Computed properties of Pb7Si (P3m1)

Pb7Si was modelled from Ge7Si (P3m1; itself made from Ge by substitution) by replacing Ge by Pb.

Method
The geometry is from r2SCAN (VASP, 520 eV cutoff) under symmetry constraints. Values from PBEsol (VASP) and the machine-learned potential PET-MAD-S 1.6 follow a separate relaxation.

Computing times, on virtual CPUs of a shared Intel Xeon server
Method | k-points | One run
r2SCAN (VASP) | 9×9×3 | not given
r2SCAN (GPAW) | 9×9×3 | 5.5 min on 8 CPUs
PBEsol (VASP) | 9×9×3 | not given
r2SCAN+D3(BJ) (VASP) | 9×9×3 | not given
PET-MAD-S 1.6 | n/a | under 1 s on 1 CPU
One run is the wall time to compute the 8-atom cell from scratch, at fixed geometry with those k-points, plus any analysis of its bands, orbitals and charges, which differs between methods.

A machine-learned potential finds that this structure, once disturbed, distorts and gains at least 198 meV per atom. The density of states is a broadened average over interpolated bands, and can be 20% or more from the value at the Fermi level itself.

Structure
The crystal is trigonal (P3m1). Its primitive cell in POSCAR format:
Pb7Si
1.0
2.3837 -4.1288 0
-4.7675 0 0
0 0 -15.7628
Si Pb
1 7
Direct
0.3333 0.6667 0.8467
0 0 0.6018
0 0 0.4133
0 0 0.0806
0 0 0.8897
0.3333 0.6667 0.6738
0.6667 0.3333 0.343
0.6667 0.3333 0.151

Stability
At 0 K, PET-MAD-S 1.6 finds a vibration that is very soft or unstable. In r2SCAN it is unstable against its elements.

Properties
Property | r2SCAN | PBEsol | PET-MAD-S 1.6
Formation energy (eV/atom) | 0.289 | 0.404 | 0.284
Volume per atom (Å³) | 38.78 | 38.04 | 38.50
Density of states at E_F (states/eV per atom) | 0.31 | 0.38 | n/a

It has no band gap in r2SCAN, and the states at the Fermi level are mainly Pb p.